Relaxed structures: CaH2O2

Biaxial strain was applied to CaH2O2 in the (0001) plane. Positive strain is tensile. The atoms and the rest of the lattice relaxed, so that the only stress is the imposed one.

CaH2O2 (P-3m1), -1.5% biaxial strain in the (0001) plane, relaxed in PBE+D3(BJ) (VASP):
{"group": "P-3m1", "cell": {"a": 3.534, "c": 4.792}, "sites": [["Ca", "1a", 0, 0, 0], ["H", "2d", "1/3", "2/3", 0.447], ["O", "2d", "1/3", "2/3", 0.244]]}

CaH2O2 (P-3m1), -0.75% biaxial strain in the (0001) plane, relaxed in PBE+D3(BJ) (VASP):
{"group": "P-3m1", "cell": {"a": 3.561, "c": 4.776}, "sites": [["Ca", "1a", 0, 0, 0], ["H", "2d", "1/3", "2/3", 0.4464], ["O", "2d", "1/3", "2/3", 0.2426]]}

CaH2O2 (P-3m1), +0.75% biaxial strain in the (0001) plane, relaxed in PBE+D3(BJ) (VASP):
{"group": "P-3m1", "cell": {"a": 3.615, "c": 4.737}, "sites": [["Ca", "1a", 0, 0, 0], ["H", "2d", "1/3", "2/3", 0.4457], ["O", "2d", "1/3", "2/3", 0.2402]]}

CaH2O2 (P-3m1), +1.5% biaxial strain in the (0001) plane, other dimensions held, relaxed in PBE+D3(BJ) (VASP):
{"group": "P-3m1", "cell": {"a": 3.642, "c": 4.757}, "sites": [["Ca", "1a", 0, 0, 0], ["H", "2d", "1/3", "2/3", 0.4425], ["O", "2d", "1/3", "2/3", 0.2378]]}
